Relaxed structures: Mg3FeTe4

Biaxial strain was applied to Mg3FeTe4 in the (110) plane. Positive strain is tensile. Indices refer to the conventional cell of the ordered crystal (P-4m2). On the cubic axes of the simpler crystal in which Mg and Fe aren't told apart, (110) is of the type {100}. The atoms and the rest of the lattice relaxed, so that the only stress is the imposed one.

Mg3FeTe4 (P-4m2), +1.2% biaxial strain in the (110) plane, spin-polarized, relaxed in LDA (VASP):
{"group": "C222", "cell": {"a": 6.136, "b": 6.319, "c": 12.554}, "sites": [["Fe", "2b", 0, 0.5, 0], ["Mg", "2c", 0, 0.5, 0.5], ["Mg", "4i", 0, 0, 0.2357], ["Te", "4k", 0.25, 0.25, 0.3678], ["Te", "4k", 0.25, 0.25, 0.8991]]}

Mg3FeTe4 (P-4m2), +2.4% biaxial strain in the (110) plane, spin-polarized, relaxed in LDA (VASP):
{"group": "C222", "cell": {"a": 6.025, "b": 6.394, "c": 12.703}, "sites": [["Fe", "2b", 0, 0.5, 0], ["Mg", "2c", 0, 0.5, 0.5], ["Mg", "4i", 0, 0, 0.236], ["Te", "4k", 0.25, 0.25, 0.368], ["Te", "4k", 0.25, 0.25, 0.8987]]}

Mg3FeTe4 (P-4m2), +3.6% biaxial strain in the (110) plane, spin-polarized, relaxed in LDA (VASP):
{"group": "C222", "cell": {"a": 5.91, "b": 6.469, "c": 12.852}, "sites": [["Fe", "2b", 0, 0.5, 0], ["Mg", "2c", 0, 0.5, 0.5], ["Mg", "4i", 0, 0, 0.2362], ["Te", "4k", 0.25, 0.25, 0.3681], ["Te", "4k", 0.25, 0.25, 0.8983]]}

Mg3FeTe4 (P-4m2), +3.6% biaxial strain in the (110) plane, other dimensions held, spin-polarized, relaxed in LDA (VASP):
{"group": "C222", "cell": {"a": 6.244, "b": 6.469, "c": 12.852}, "sites": [["Fe", "2b", 0, 0.5, 0], ["Mg", "2c", 0, 0.5, 0.5], ["Mg", "4i", 0, 0, 0.236], ["Te", "4k", 0.25, 0.25, 0.368], ["Te", "4k", 0.25, 0.25, 0.8987]]}
